Relaxed structures: AlInGa2O6

Biaxial strain was applied to AlInGa2O6 in the (0001) plane. Positive strain is tensile. The atoms and the rest of the lattice relaxed, so that the only stress is the imposed one.

AlInGa2O6 (P-3m1), -1% biaxial strain in the (0001) plane, relaxed in PBEsol (VASP):
{"group": "P-3m1", "cell": {"a": 3.179, "c": 12.069}, "sites": [["Al", "1a", 0, 0, 0], ["Ga", "2d", "1/3", "2/3", 0.2398], ["In", "1b", 0, 0, 0.5], ["O", "2c", 0, 0, 0.2397], ["O", "2d", "1/3", "2/3", 0.0738], ["O", "2d", "1/3", "2/3", 0.4058]]}

AlInGa2O6 (P-3m1), -0.5% biaxial strain in the (0001) plane, relaxed in PBEsol (VASP):
{"group": "P-3m1", "cell": {"a": 3.195, "c": 12.021}, "sites": [["Al", "1a", 0, 0, 0], ["Ga", "2d", "1/3", "2/3", 0.2398], ["In", "1b", 0, 0, 0.5], ["O", "2c", 0, 0, 0.2397], ["O", "2d", "1/3", "2/3", 0.0736], ["O", "2d", "1/3", "2/3", 0.4062]]}

AlInGa2O6 (P-3m1), +0.5% biaxial strain in the (0001) plane, relaxed in PBEsol (VASP):
{"group": "P-3m1", "cell": {"a": 3.227, "c": 11.924}, "sites": [["Al", "1a", 0, 0, 0], ["Ga", "2d", "1/3", "2/3", 0.2399], ["In", "1b", 0, 0, 0.5], ["O", "2c", 0, 0, 0.2396], ["O", "2d", "1/3", "2/3", 0.0732], ["O", "2d", "1/3", "2/3", 0.4069]]}

AlInGa2O6 (P-3m1), +1% biaxial strain in the (0001) plane, relaxed in PBEsol (VASP):
{"group": "P-3m1", "cell": {"a": 3.243, "c": 11.874}, "sites": [["Al", "1a", 0, 0, 0], ["Ga", "2d", "1/3", "2/3", 0.2399], ["In", "1b", 0, 0, 0.5], ["O", "2c", 0, 0, 0.2395], ["O", "2d", "1/3", "2/3", 0.0731], ["O", "2d", "1/3", "2/3", 0.4072]]}

AlInGa2O6 (P-3m1), +1% biaxial strain in the (0001) plane, other dimensions held, relaxed in PBEsol (VASP):
{"group": "P-3m1", "cell": {"a": 3.243, "c": 11.973}, "sites": [["Al", "1a", 0, 0, 0], ["Ga", "2d", "1/3", "2/3", 0.24], ["In", "1b", 0, 0, 0.5], ["O", "2c", 0, 0, 0.2396], ["O", "2d", "1/3", "2/3", 0.0733], ["O", "2d", "1/3", "2/3", 0.4071]]}
